Relaxed structures: ReMoS2Se2

The amount of Sb in ReMoS2Se2 was varied, by putting it in place of one Se atom (next to 1 Mo and 2 Re) in cells of 24 and 12 atoms. In each cell the atoms and the lattice relaxed.

Sb substituting for Se (next to 1 Mo and 2 Re) in ReMoS2Se2 (C2/m), 12.5% Sb, relaxed in PBE+D3(BJ) (VASP):
24
Lattice="-6.3571 -0.0001 0.0001 -3.1786 -5.527 -0.0056 1.5891 2.7768 12.5374" pbc="T T T"
S -4.767 -0.934 1.364
S -1.588 -0.919 1.422
S -6.367 -3.69 1.524
S -3.167 -3.686 1.518
Re -7.95 -4.751 2.981
Re -4.763 -4.685 2.991
Mo -6.327 -1.744 2.987
Mo -3.207 -1.744 2.986
Se -6.379 -3.68 4.677
Se -3.155 -3.677 4.681
Se -4.767 -0.936 4.83
Se -1.588 -0.935 4.781
Sb -1.591 0.971 7.56
Se -6.364 -1.838 7.811
Se -3.173 -1.837 7.811
Se -4.769 0.939 7.795
Mo -4.768 -0.9 9.547
Mo -1.59 -0.915 9.569
Re -3.246 1.868 9.594
Re 0.065 1.868 9.591
S -1.59 0.972 11.036
S -6.346 -1.827 11.099
S -3.191 -1.828 11.1
S -4.77 0.905 11.126

Sb substituting for Se (next to 1 Mo and 2 Re) in ReMoS2Se2 (C2/m), 25% Sb, relaxed in PBE+D3(BJ) (VASP):
12
Lattice="-3.1899 0 0 0 5.5577 0.0127 1.5949 -2.8085 -12.6334" pbc="T T T"
S 0 1.817 -11.226
S -1.595 -0.961 -11.097
Re 0 -2 -9.64
Mo -1.595 0.994 -9.636
Se -1.595 -0.955 -7.959
Se 0 1.795 -7.829
Sb 0 3.732 -4.938
Se -1.595 0.914 -4.683
Mo 0 1.841 -2.951
Re -1.595 4.667 -2.907
S 0 3.707 -1.45
S -1.595 0.943 -1.408
